Relaxed structures: AlBNP

Films of AlBNP with (11-20) faces were cut to different thicknesses. Each has the bulk's composition, and bare surfaces. Indices refer to the conventional cell of the ordered crystal (P3m1). The in-plane lattice was held at the bulk's, and all atoms relaxed.

AlBNP (P3m1), relaxed in HSE06 (VASP):
{"group": "P3m1", "cell": {"a": 3.15, "c": 5.298}, "sites": [["Al", "1b", "1/3", "2/3", 0.0486], ["B", "1a", 0, 0, 0.4535], ["N", "1a", 0, 0, 0.1522], ["P", "1b", "1/3", "2/3", 0.5957]]}

The (11-20) surface of AlBNP (P3m1), 4.7 Å film, relaxed in HSE06 (VASP):
12
Lattice="5.2975 0 0 0 5.4561 0 0 0 16.1591" pbc="T T F"
P 2.193 2.653 6.281
Al 5.168 2.889 6.637
N 4.356 4.512 6.619
B 2.966 4.365 6.753
P 2.062 0.064 8.08
Al 4.966 0.066 8.08
B 2.865 1.894 8.08
N 4.447 1.874 8.08
B 2.966 4.365 9.406
Al 5.168 2.889 9.522
N 4.356 4.512 9.54
P 2.193 2.653 9.878

The (11-20) surface of AlBNP (P3m1), 4.7 Å film, relaxed in PBEsol (Quantum ESPRESSO):
12
Lattice="5.3061 0 0 0 5.4643 0 0 0 16.1591" pbc="T T F"
P 2.205 2.655 6.28
Al 5.173 2.884 6.624
N 4.362 4.524 6.608
B 2.968 4.376 6.752
P 2.063 0.068 8.08
Al 4.982 0.062 8.08
B 2.872 1.903 8.08
N 4.444 1.875 8.08
B 2.968 4.376 9.407
Al 5.173 2.884 9.535
N 4.362 4.524 9.551
P 2.205 2.655 9.879

The (11-20) surface of AlBNP (P3m1), 4.7 Å film, relaxed in r2SCAN (VASP):
12
Lattice="5.3047 0 0 0 5.4688 0 0 0 16.1591" pbc="T T F"
P 2.193 2.666 6.278
Al 5.163 2.888 6.625
N 4.368 4.524 6.619
B 2.973 4.38 6.746
P 2.064 0.062 8.08
Al 4.981 0.064 8.08
B 2.868 1.894 8.08
N 4.458 1.875 8.08
B 2.973 4.38 9.413
Al 5.163 2.888 9.534
N 4.368 4.524 9.541
P 2.193 2.666 9.881

The (11-20) surface of AlBNP (P3m1), 6.3 Å film, relaxed in HSE06 (VASP):
16
Lattice="5.2975 0 0 0 5.4561 0 0 0 17.7386" pbc="T T F"
P 2.201 2.656 6.232
Al 5.222 2.883 6.688
N 4.362 4.475 6.698
B 2.964 4.338 6.802
B 2.868 1.868 7.994
N 4.446 1.86 8.047
P 2.087 0.044 8.103
Al 4.985 0.062 8.081
P 2.087 2.772 9.636
Al 4.985 2.79 9.658
B 2.868 4.596 9.745
N 4.446 4.588 9.692
B 2.964 1.61 10.937
N 4.362 1.747 11.041
Al 5.222 0.155 11.051
P 2.201 5.384 11.507

The (11-20) surface of AlBNP (P3m1), 6.3 Å film, relaxed in PBEsol (Quantum ESPRESSO):
16
Lattice="5.3061 0 0 0 5.4643 0 0 0 17.7386" pbc="T T F"
P 2.214 2.657 6.234
Al 5.226 2.878 6.671
N 4.367 4.486 6.685
B 2.964 4.35 6.798
B 2.875 1.874 7.998
N 4.446 1.863 8.05
P 2.09 0.047 8.101
Al 5.002 0.061 8.08
P 2.09 2.779 9.637
Al 5.002 2.793 9.658
B 2.875 4.606 9.741
N 4.446 4.595 9.689
B 2.964 1.617 10.941
Al 5.226 0.146 11.068
N 4.367 1.754 11.053
P 2.214 5.389 11.505

The (11-20) surface of AlBNP (P3m1), 7.9 Å film, relaxed in HSE06 (VASP):
20
Lattice="5.2975 0 0 0 5.4561 0 0 0 19.3182" pbc="T T F"
P 2.214 2.64 6.255
Al 5.232 2.867 6.705
N 4.38 4.464 6.687
B 2.983 4.333 6.779
B 2.872 1.861 8.023
P 2.089 0.044 8.05
Al 4.998 0.047 8.085
N 4.458 1.848 8.083
P 2.109 2.751 9.659
Al 4.984 2.781 9.659
B 2.859 4.586 9.659
N 4.436 4.597 9.659
Al 4.998 0.047 11.233
N 4.458 1.848 11.235
P 2.089 0.044 11.268
B 2.872 1.861 11.296
B 2.983 4.333 12.539
Al 5.232 2.867 12.613
N 4.38 4.464 12.632
P 2.214 2.64 13.063

The (11-20) surface of AlBNP (P3m1), 7.9 Å film, relaxed in PBEsol (Quantum ESPRESSO):
20
Lattice="5.3061 0 0 0 5.4643 0 0 0 19.3182" pbc="T T F"
P 2.227 2.642 6.255
Al 5.233 2.86 6.683
N 4.386 4.475 6.672
B 2.983 4.344 6.776
P 2.092 0.048 8.049
B 2.878 1.868 8.025
Al 5.014 0.045 8.082
N 4.457 1.85 8.084
P 2.112 2.757 9.659
Al 5.004 2.785 9.659
B 2.866 4.594 9.659
N 4.438 4.602 9.659
Al 5.014 0.045 11.236
N 4.457 1.85 11.234
P 2.092 0.048 11.269
B 2.878 1.868 11.293
B 2.983 4.344 12.542
Al 5.233 2.86 12.635
N 4.386 4.475 12.646
P 2.227 2.642 13.063

The (11-20) surface of AlBNP (P3m1), 9.5 Å film, relaxed in HSE06 (VASP):
24
Lattice="5.2975 0 0 0 5.4561 0 0 0 20.8977" pbc="T T F"
P 2.227 2.636 6.239
Al 5.247 2.859 6.71
N 4.389 4.453 6.712
B 2.99 4.322 6.792
B 2.883 1.853 8.006
P 2.097 0.04 8.06
Al 5.006 0.04 8.105
N 4.467 1.839 8.083
P 2.106 2.754 9.616
Al 4.995 2.773 9.665
B 2.855 4.582 9.678
N 4.442 4.586 9.691
Al 4.995 0.045 11.233
B 2.855 1.854 11.22
N 4.442 1.858 11.207
P 2.106 0.026 11.282
P 2.097 2.768 12.838
Al 5.006 2.768 12.793
N 4.467 4.567 12.815
B 2.883 4.581 12.892
B 2.99 1.594 14.106
Al 5.247 0.131 14.187
N 4.389 1.725 14.185
P 2.227 5.364 14.658

The (11-20) surface of AlBNP (P3m1), 9.5 Å film, relaxed in PBEsol (Quantum ESPRESSO):
24
Lattice="5.3061 0 0 0 5.4643 0 0 0 20.8977" pbc="T T F"
P 2.24 2.637 6.241
Al 5.248 2.851 6.687
N 4.394 4.463 6.697
B 2.99 4.333 6.787
B 2.89 1.859 8.009
P 2.099 0.042 8.057
Al 5.022 0.038 8.101
N 4.467 1.841 8.083
P 2.108 2.76 9.617
Al 5.012 2.778 9.663
B 2.862 4.591 9.676
N 4.443 4.593 9.689
Al 5.012 0.046 11.235
B 2.862 1.859 11.221
N 4.443 1.861 11.209
P 2.108 0.028 11.281
P 2.099 2.774 12.841
Al 5.022 2.77 12.797
N 4.467 4.574 12.815
B 2.89 4.591 12.889
B 2.99 1.601 14.111
Al 5.248 0.119 14.21
N 4.394 1.731 14.201
P 2.24 5.369 14.657
